TaSn3S4Se4 (P3m1)

TaSn3S4Se4 was modelled from PtSSe (P3m1) by replacing 75% of the Pt by Zr in an ordered pattern, then replacing Zr by Sn, then replacing Pt by Ta.

Method
The geometry is from r2SCAN+D3(BJ) (our DFT code, 500 eV cutoff) under symmetry constraints. Values from the hybrid HSE06+D3(BJ) (our DFT code), rVV10 (our DFT code) and SCAN+rVV10 (VASP) follow a separate relaxation.

Computing times, on virtual CPUs of a shared AMD EPYC server
Method | k-points | One run
r2SCAN+D3(BJ) (our DFT code) | 5×5×5 | 1.7 min on 1 CPU
rVV10 (our DFT code) | 5×5×5 | 60 s on 1 CPU
SCAN+rVV10 (VASP) | 5×5×5 | not given
r2SCAN (VASP) | 5×5×5 | not given
HSE06+D3(BJ) (our DFT code) | 5×5×5 | 84 s on 6 CPUs
One run is the wall time to compute the 12-atom cell from scratch, at fixed geometry with those k-points, plus any analysis of its bands, orbitals and charges, which differs between methods.

The formation energy's elemental references include the S8 molecule. HSE06+D3(BJ) (our DFT code): In tests on layered crystals, this functional made a layer's own lattice about 1% too small, and put the layers about 3% too close. HSE06+D3(BJ) tends to make a metal's bands too wide and its moments too large, so a GGA is often nearer to measurement. SCAN+rVV10 is the meta-GGA SCAN with nonlocal correlation for dispersion forces. The density of states is a broadened average over interpolated bands, and can be 20% or more from the value at the Fermi level itself.

Structure
Trigonal, P3m1 (No. 156), with a = 7.497 Å, c = 6.054 Å
S 1a (0, 0, 0.764), 3d (0.5047, 0.0094, 0.768)
Se 3d (0.3591, 0.1796, 0.255), 1b (1/3, 2/3, 0.266)
Sn 3d (0.1625, 0.3250, 0.016)
Ta 1c (2/3, 1/3, 0.950)

Properties
Method | Formation energy (eV/atom) | Volume per atom (Å³) | Density of states within 0.4 eV of E_F (states/eV per atom) | Highest phonon at Γ (cm⁻¹)
r2SCAN+D3(BJ) | −0.622 | 24.55 | 0.24 | 355
HSE06+D3(BJ) | −0.606 | 23.04 | 0.22 | n/a
rVV10 | −0.515 | 25.47 | 0.28 | 343
SCAN+rVV10 | −0.534 | 24.59 | 0.24 | n/a

It has no band gap in r2SCAN+D3(BJ), and the states at the Fermi level are mainly Ta d, Sn s and Se p. It has none in HSE06+D3(BJ) either.

Stability
At 0 K, r2SCAN+D3(BJ) finds no imaginary vibration at the zone centre.